Relaxed structures: K2MgH4Cr2O10

In K2MgH4Cr2O10, one O atom in 20 (site 3 of 5) was replaced by As or Br. All runs used one cell of 38 atoms, in which the atoms and the lattice relaxed.

K2MgH4Cr2O10 (P-1), relaxed in PBEsol:
{"group": "P-1", "cell": {"a": 5.672, "b": 6.383, "c": 7.527, "alpha": 111.33, "beta": 95.19, "gamma": 109.98}, "sites": [["Cr", "2i", 0.3289, 0.6536, 0.7621], ["H", "2i", 0.0745, 0.1441, 0.7002], ["H", "2i", 0.1165, 0.1404, 0.3941], ["K", "2i", 0.3445, 0.7095, 0.2384], ["Mg", "1a", 0, 0, 0], ["O", "2i", 0.0468, 0.9872, 0.2685], ["O", "2i", 0.1168, 0.7065, 0.8909], ["O", "2i", 0.226, 0.3532, 0.6287], ["O", "2i", 0.3627, 0.7959, 0.6223], ["O", "2i", 0.39, 0.254, 0.0848]]}

As substituting for O (site 3 of 5) in K2MgH4Cr2O10 (P-1), 1 in 20, spin-polarized, relaxed in PBEsol:
38
Lattice="3.5134 6.1723 0.0669 2.831 -3.126 -6.9264 -5.0435 3.0045 -6.9411" pbc="T T T"
O 1.343 4.712 -12.306
H 0.89 3.855 -12
H 1.368 5.267 -11.481
O 0.393 2.579 -11.262
As -2.024 0.516 -10.117
O 3.296 2.93 -9.524
H 0.539 3.355 -9.47
O -2.181 3.448 -9.207
H 1.172 4.709 -8.96
O 0.619 3.929 -8.667
K 0.56 -0.535 -8.469
Cr 3.386 1.663 -8.537
Cr -2.166 2.017 -8.462
K -1.68 5.797 -8.439
O -0.101 7.84 -7.68
O 4.754 1.783 -7.62
O 2.059 1.625 -7.534
O -0.869 1.81 -7.434
Mg 0.673 3.048 -6.789
O -3.5 4.218 -6.315
O 1.436 -1.759 -6.219
O 2.245 4.332 -6.159
O -0.812 4.419 -6.058
Cr -2.25 4.319 -5.234
Cr 3.592 4.417 -5.194
K 0.967 6.623 -5.248
K 2.965 0.453 -5.03
O 0.743 2.166 -4.927
H 0.341 1.267 -4.746
O 0.007 -0.328 -4.406
O -2.265 3.027 -4.252
O 3.643 3.156 -4.192
H 0.676 2.705 -4.088
H -0.054 0.361 -2.747
O 0.637 3.371 -2.478
H 0.323 1.789 -2.106
O -0.135 0.915 -1.925
Mg 3.475 6.142 -0.029

Br substituting for O (site 3 of 5) in K2MgH4Cr2O10 (P-1), 1 in 20, spin-polarized, relaxed in PBEsol:
38
Lattice="3.5662 6.125 0.0898 2.8103 -3.0902 -6.9203 -5.0732 2.9269 -6.9462" pbc="T T T"
O 0.935 4.88 -12.08
H 0.835 3.9 -11.846
H 0.126 5.303 -11.677
O 0.563 2.482 -11.193
Br -2.042 0.443 -9.959
H 0.613 3.149 -9.556
O 3.338 2.974 -9.463
O -2.315 3.357 -9.16
H 1.213 4.479 -8.999
O 0.618 3.738 -8.748
K 0.619 -0.492 -8.57
Cr 3.47 1.671 -8.524
K -1.548 5.753 -8.54
Cr -2.185 2.022 -8.279
O 4.843 1.8 -7.627
O 2.147 1.571 -7.514
O -0.053 7.695 -7.395
O -0.863 1.716 -7.302
Mg -5.04 2.912 -6.973
Mg 0.717 2.968 -6.813
O 1.423 -1.666 -6.232
O -3.451 4.178 -6.245
O 2.277 4.321 -6.248
O -0.734 4.396 -6.18
Cr -2.113 4.238 -5.264
Cr 3.594 4.389 -5.249
K 0.883 6.516 -5.165
K 3.006 0.352 -5.053
O 0.842 2.113 -4.928
H 0.321 1.282 -4.762
O -0.085 -0.385 -4.392
O -2.008 2.896 -4.381
O 3.67 3.044 -4.334
H 0.783 2.666 -4.096
H -0.038 0.361 -2.687
O 0.763 3.372 -2.513
H 0.428 1.768 -2.081
O -0.081 0.93 -1.876
